Relaxed structures: Y2Zn4AlGa3

In Y2Zn4AlGa3, every Y atom was replaced by Sc or La. Each began in the structure of Y2Zn4AlGa3, and the atoms and the lattice relaxed within its symmetry.

Y2Zn4AlGa3 (C222), relaxed in r2SCAN+SOC (our DFT code):
{"group": "C222", "cell": {"a": 5.765, "b": 10.844, "c": 5.737}, "sites": [["Al", "2b", 0, 0.5, 0], ["Ga", "2a", 0, 0, 0], ["Ga", "2c", 0, 0.5, 0.5], ["Ga", "2d", 0, 0, 0.5], ["Y", "4k", 0.25, 0.25, 0.7498], ["Zn", "8l", 0.2498, 0.1408, 0.2506]]}

Y2Zn4AlGa3 (C222), relaxed in MS1 (VASP):
{"group": "C222", "cell": {"a": 5.76, "b": 10.831, "c": 5.728}, "sites": [["Al", "2b", 0, 0.5, 0], ["Ga", "2a", 0, 0, 0], ["Ga", "2c", 0, 0.5, 0.5], ["Ga", "2d", 0, 0, 0.5], ["Y", "4k", 0.25, 0.25, 0.7516], ["Zn", "8l", 0.2493, 0.1407, 0.2537]]}

Y2Zn4AlGa3 (C222), relaxed in HSE06 (our DFT code):
{"group": "C222", "cell": {"a": 5.791, "b": 10.986, "c": 5.761}, "sites": [["Al", "2b", 0, 0.5, 0], ["Ga", "2a", 0, 0, 0], ["Ga", "2c", 0, 0.5, 0.5], ["Ga", "2d", 0, 0, 0.5], ["Y", "4k", 0.25, 0.25, 0.7497], ["Zn", "8l", 0.2499, 0.3587, 0.2503]]}

Sc2Zn4AlGa3 (C222), relaxed in PBEsol (our DFT code):
{"group": "C222", "cell": {"a": 5.521, "b": 10.911, "c": 5.514}, "sites": [["Al", "2b", 0, 0.5, 0], ["Ga", "2a", 0, 0, 0], ["Ga", "2c", 0, 0.5, 0.5], ["Ga", "2d", 0, 0, 0.5], ["Sc", "4k", 0.25, 0.25, 0.7504], ["Zn", "8l", 0.25, 0.1447, 0.2506]]}

Sc2Zn4AlGa3 (C222), relaxed in r2SCAN+SOC (our DFT code):
{"group": "C222", "cell": {"a": 5.555, "b": 10.95, "c": 5.538}, "sites": [["Al", "2b", 0, 0.5, 0], ["Ga", "2a", 0, 0, 0], ["Ga", "2c", 0, 0.5, 0.5], ["Ga", "2d", 0, 0, 0.5], ["Sc", "4k", 0.25, 0.25, 0.7506], ["Zn", "8l", 0.2499, 0.3555, 0.2507]]}

Sc2Zn4AlGa3 (C222), relaxed in HSE06 (our DFT code):
{"group": "C222", "cell": {"a": 5.586, "b": 11.073, "c": 5.573}, "sites": [["Al", "2b", 0, 0.5, 0], ["Ga", "2a", 0, 0, 0], ["Ga", "2c", 0, 0.5, 0.5], ["Ga", "2d", 0, 0, 0.5], ["Sc", "4k", 0.25, 0.25, 0.7503], ["Zn", "8l", 0.2496, 0.3552, 0.2503]]}

La2Zn4AlGa3 (C222), relaxed in PBEsol (our DFT code):
{"group": "C222", "cell": {"a": 5.979, "b": 10.631, "c": 5.989}, "sites": [["Al", "2b", 0, 0.5, 0], ["Ga", "2a", 0, 0, 0], ["Ga", "2c", 0, 0.5, 0.5], ["Ga", "2d", 0, 0, 0.5], ["La", "4k", 0.25, 0.25, 0.7492], ["Zn", "8l", 0.2492, 0.1356, 0.2506]]}

La2Zn4AlGa3 (C222), relaxed in r2SCAN+SOC (our DFT code):
{"group": "C222", "cell": {"a": 6.034, "b": 10.711, "c": 6.046}, "sites": [["Al", "2b", 0, 0.5, 0], ["Ga", "2a", 0, 0, 0], ["Ga", "2c", 0, 0.5, 0.5], ["Ga", "2d", 0, 0, 0.5], ["La", "4k", 0.25, 0.25, 0.7493], ["Zn", "8l", 0.2493, 0.135, 0.2505]]}

La2Zn4AlGa3 (C222), relaxed in HSE06 (our DFT code):
{"group": "C222", "cell": {"a": 6.049, "b": 10.853, "c": 6.055}, "sites": [["Al", "2b", 0, 0.5, 0], ["Ga", "2a", 0, 0, 0], ["Ga", "2c", 0, 0.5, 0.5], ["Ga", "2d", 0, 0, 0.5], ["La", "4k", 0.25, 0.25, 0.7495], ["Zn", "8l", 0.2495, 0.1359, 0.2504]]}

Sc2Zn4AlGa3 (C222), held on the lattice of Y2Zn4AlGa3, relaxed in r2SCAN (our DFT code):
{"group": "C222", "cell": {"a": 5.766, "b": 10.843, "c": 5.737}, "sites": [["Al", "2b", 0, 0.5, 0], ["Ga", "2a", 0, 0, 0], ["Ga", "2c", 0, 0.5, 0.5], ["Ga", "2d", 0, 0, 0.5], ["Sc", "4k", 0.25, 0.25, 0.7509], ["Zn", "8l", 0.2497, 0.1425, 0.251]]}

Sc2Zn4AlGa3 (C222), held on the lattice of Y2Zn4AlGa3, relaxed in PBEsol (our DFT code):
{"group": "C222", "cell": {"a": 5.726, "b": 10.779, "c": 5.7}, "sites": [["Al", "2b", 0, 0.5, 0], ["Ga", "2a", 0, 0, 0], ["Ga", "2c", 0, 0.5, 0.5], ["Ga", "2d", 0, 0, 0.5], ["Sc", "4k", 0.25, 0.25, 0.7504], ["Zn", "8l", 0.2496, 0.1426, 0.251]]}

Sc2Zn4AlGa3 (C222), held on the lattice of Y2Zn4AlGa3, relaxed in r2SCAN+SOC (our DFT code):
{"group": "C222", "cell": {"a": 5.764, "b": 10.846, "c": 5.736}, "sites": [["Al", "2b", 0, 0.5, 0], ["Ga", "2a", 0, 0, 0], ["Ga", "2c", 0, 0.5, 0.5], ["Ga", "2d", 0, 0, 0.5], ["Sc", "4k", 0.25, 0.25, 0.7509], ["Zn", "8l", 0.2497, 0.1425, 0.251]]}

Sc2Zn4AlGa3 (C222), held on the lattice of Y2Zn4AlGa3, relaxed in HSE06 (our DFT code):
{"group": "C222", "cell": {"a": 5.791, "b": 10.985, "c": 5.761}, "sites": [["Al", "2b", 0, 0.5, 0], ["Ga", "2a", 0, 0, 0], ["Ga", "2c", 0, 0.5, 0.5], ["Ga", "2d", 0, 0, 0.5], ["Sc", "4k", 0.25, 0.25, 0.7504], ["Zn", "8l", 0.2499, 0.3569, 0.2506]]}
